Zn2VGe2 (Imm2)

This crystal was derived from Hg2CrGe2 (Imm2; itself made from CrB4 by substitution) by replacing Hg by Zn, then replacing Cr by V.

How was it computed?
Structure relaxed by PBEsol in the program VASP. Also run on that structure: WC (GPAW). Relaxed separately: the machine-learned potential PET-OMat-S.

Computing times, on virtual CPUs of a shared server
Method | k-points | One run
PBEsol (VASP) | 11×11×11 | not given
WC (GPAW) | 11×11×11 | 13 min on 8 CPUs
PET-OMat-S | n/a | under 1 s on 1 CPU
One run is the wall time to compute the 5-atom cell from scratch, at fixed geometry with those k-points, plus any analysis of its bands, orbitals and charges, which differs between methods.

A machine-learned potential finds that this structure, once disturbed, distorts and gains at least 9 meV per atom. The last PBEsol run on this cell left a force of 0.12 eV/Å and a stress of 3.6 GPa, so it isn't at rest in the electronic state that this run found. That state may be a false one, with values that are far off. The density of states is a broadened average over interpolated bands, and can be 20% or more from the value at the Fermi level itself. The spins were started parallel, and another order may lie lower. A review of the runs doubts the spin moment per atom, density of states and formation energy from PBEsol (VASP), as the run may have ended in a false, metastable or unconverged electronic or spin state.

Where are the atoms?
The crystal is orthorhombic, Imm2 (No. 44), with a = 4.086 Å, b = 5.681 Å, c = 7.179 Å. Its sites are V 2a (0, 0, 0.999); Ge 4d (0, 0.232, 0.335); Zn 4d (0, 0.231, 0.665).

What is known of its stability?
At 0 K, PET-OMat-S finds a vibration that is very soft or unstable. In PBEsol it is unstable against its elements.

What does the calculation predict?
Property | PBEsol | PET-OMat-S | WC
Formation energy (eV/atom) | 0.122 | 0.119 | n/a
Spin moment per atom (μB) | 0.20 | n/a | 0.34
Volume per atom (Å³) | 16.66 | 17.29 | n/a
Density of states at E_F (states/eV per atom) | 0.79 | n/a | 0.78

It has no band gap in PBEsol, and the states at the Fermi level are mainly V d. In Quantum ESPRESSO, PBEsol converged to another spin state. Local-orbital RPBE in the program SIESTA disagrees on the density of states at E_F, giving 0.28 states/eV per atom.